Relaxed structures: Y2ZnAl

In Y2ZnAl, every Zn atom was replaced by Mg, Cu or Ga. Each began in the structure of Y2ZnAl, and the atoms and the lattice relaxed within its symmetry.

Y2ZnAl (P4/mmm), relaxed in rSCAN (VASP):
{"group": "P4/mmm", "cell": {"a": 3.559, "c": 7.257}, "sites": [["Al", "1d", 0.5, 0.5, 0.5], ["Y", "2g", 0, 0, 0.2443], ["Zn", "1c", 0.5, 0.5, 0]]}

Y2ZnAl (P4/mmm), relaxed in HSE06 (our DFT code):
{"group": "P4/mmm", "cell": {"a": 3.588, "c": 7.212}, "sites": [["Al", "1d", 0.5, 0.5, 0.5], ["Y", "2g", 0, 0, 0.246], ["Zn", "1c", 0.5, 0.5, 0]]}

Y2ZnAl (P4/mmm), relaxed in HSE12s (our DFT code):
{"group": "P4/mmm", "cell": {"a": 3.597, "c": 7.223}, "sites": [["Al", "1d", 0.5, 0.5, 0.5], ["Y", "2g", 0, 0, 0.2467], ["Zn", "1c", 0.5, 0.5, 0]]}

Y2ZnAl (P4/mmm), relaxed in optB88-vdW (SIESTA):
{"group": "P4/mmm", "cell": {"a": 3.557, "c": 7.259}, "sites": [["Al", "1d", 0.5, 0.5, 0.5], ["Y", "2g", 0, 0, 0.2428], ["Zn", "1c", 0.5, 0.5, 0]]}

Y2MgAl (P4/mmm), relaxed in rSCAN (VASP):
{"group": "P4/mmm", "cell": {"a": 3.686, "c": 7.444}, "sites": [["Al", "1d", 0.5, 0.5, 0.5], ["Mg", "1c", 0.5, 0.5, 0], ["Y", "2g", 0, 0, 0.2626]]}

Y2MgAl (P4/mmm), relaxed in HSE06 (our DFT code):
{"group": "P4/mmm", "cell": {"a": 3.691, "c": 7.43}, "sites": [["Al", "1d", 0.5, 0.5, 0.5], ["Mg", "1c", 0.5, 0.5, 0], ["Y", "2g", 0, 0, 0.2627]]}

Y2MgAl (P4/mmm), relaxed in HSE12s (our DFT code):
{"group": "P4/mmm", "cell": {"a": 3.696, "c": 7.441}, "sites": [["Al", "1d", 0.5, 0.5, 0.5], ["Mg", "1c", 0.5, 0.5, 0], ["Y", "2g", 0, 0, 0.2628]]}

Y2MgAl (P4/mmm), relaxed in optB88-vdW (SIESTA):
{"group": "P4/mmm", "cell": {"a": 3.679, "c": 7.441}, "sites": [["Al", "1d", 0.5, 0.5, 0.5], ["Mg", "1c", 0.5, 0.5, 0], ["Y", "2g", 0, 0, 0.261]]}

Y2CuAl (P4/mmm), relaxed in rSCAN (VASP):
{"group": "P4/mmm", "cell": {"a": 3.471, "c": 7.365}, "sites": [["Al", "1d", 0.5, 0.5, 0.5], ["Cu", "1c", 0.5, 0.5, 0], ["Y", "2g", 0, 0, 0.2361]]}

Y2CuAl (P4/mmm), relaxed in HSE06 (our DFT code):
{"group": "P4/mmm", "cell": {"a": 3.504, "c": 7.344}, "sites": [["Al", "1d", 0.5, 0.5, 0.5], ["Cu", "1c", 0.5, 0.5, 0], ["Y", "2g", 0, 0, 0.2371]]}

Y2CuAl (P4/mmm), relaxed in HSE12s (our DFT code):
{"group": "P4/mmm", "cell": {"a": 3.51, "c": 7.369}, "sites": [["Al", "1d", 0.5, 0.5, 0.5], ["Cu", "1c", 0.5, 0.5, 0], ["Y", "2g", 0, 0, 0.2382]]}

Y2CuAl (P4/mmm), relaxed in optB88-vdW (SIESTA):
{"group": "P4/mmm", "cell": {"a": 3.452, "c": 7.411}, "sites": [["Al", "1d", 0.5, 0.5, 0.5], ["Cu", "1c", 0.5, 0.5, 0], ["Y", "2g", 0, 0, 0.2349]]}

Y2GaAl (P4/mmm), relaxed in rSCAN (VASP):
{"group": "P4/mmm", "cell": {"a": 3.573, "c": 7.197}, "sites": [["Al", "1d", 0.5, 0.5, 0.5], ["Ga", "1c", 0.5, 0.5, 0], ["Y", "2g", 0, 0, 0.2452]]}

Y2GaAl (P4/mmm), relaxed in HSE06 (our DFT code):
{"group": "P4/mmm", "cell": {"a": 3.577, "c": 7.207}, "sites": [["Al", "1d", 0.5, 0.5, 0.5], ["Ga", "1c", 0.5, 0.5, 0], ["Y", "2g", 0, 0, 0.2464]]}

Y2GaAl (P4/mmm), relaxed in HSE12s (our DFT code):
{"group": "P4/mmm", "cell": {"a": 3.585, "c": 7.211}, "sites": [["Al", "1d", 0.5, 0.5, 0.5], ["Ga", "1c", 0.5, 0.5, 0], ["Y", "2g", 0, 0, 0.2467]]}

Y2GaAl (P4/mmm), relaxed in optB88-vdW (SIESTA):
{"group": "P4/mmm", "cell": {"a": 3.58, "c": 7.217}, "sites": [["Al", "1d", 0.5, 0.5, 0.5], ["Ga", "1c", 0.5, 0.5, 0], ["Y", "2g", 0, 0, 0.2454]]}

Y2MgAl (P4/mmm), held on the lattice of Y2ZnAl, relaxed in r2SCAN (our DFT code):
{"group": "P4/mmm", "cell": {"a": 3.559, "c": 7.273}, "sites": [["Al", "1d", 0.5, 0.5, 0.5], ["Mg", "1c", 0.5, 0.5, 0], ["Y", "2g", 0, 0, 0.2607]]}

Y2MgAl (P4/mmm), held on the lattice of Y2ZnAl, relaxed in PBEsol (our DFT code):
{"group": "P4/mmm", "cell": {"a": 3.518, "c": 7.202}, "sites": [["Al", "1d", 0.5, 0.5, 0.5], ["Mg", "1c", 0.5, 0.5, 0], ["Y", "2g", 0, 0, 0.2602]]}

Y2MgAl (P4/mmm), held on the lattice of Y2ZnAl, relaxed in LDA (GPAW):
{"group": "P4/mmm", "cell": {"a": 3.473, "c": 7.133}, "sites": [["Al", "1d", 0.5, 0.5, 0.5], ["Mg", "1c", 0.5, 0.5, 0], ["Y", "2g", 0, 0, 0.2596]]}

Y2MgAl (P4/mmm), held on the lattice of Y2ZnAl, relaxed in rSCAN (VASP):
{"group": "P4/mmm", "cell": {"a": 3.559, "c": 7.257}, "sites": [["Al", "1d", 0.5, 0.5, 0.5], ["Mg", "1c", 0.5, 0.5, 0], ["Y", "2g", 0, 0, 0.2605]]}

Y2MgAl (P4/mmm), held on the lattice of Y2ZnAl, relaxed in HSE06 (our DFT code):
{"group": "P4/mmm", "cell": {"a": 3.588, "c": 7.212}, "sites": [["Al", "1d", 0.5, 0.5, 0.5], ["Mg", "1c", 0.5, 0.5, 0], ["Y", "2g", 0, 0, 0.2603]]}

Y2MgAl (P4/mmm), held on the lattice of Y2ZnAl, relaxed in HSE12s (our DFT code):
{"group": "P4/mmm", "cell": {"a": 3.597, "c": 7.223}, "sites": [["Al", "1d", 0.5, 0.5, 0.5], ["Mg", "1c", 0.5, 0.5, 0], ["Y", "2g", 0, 0, 0.2605]]}

Y2MgAl (P4/mmm), held on the lattice of Y2ZnAl, relaxed in optB88-vdW (SIESTA):
{"group": "P4/mmm", "cell": {"a": 3.557, "c": 7.259}, "sites": [["Al", "1d", 0.5, 0.5, 0.5], ["Mg", "1c", 0.5, 0.5, 0], ["Y", "2g", 0, 0, 0.2593]]}
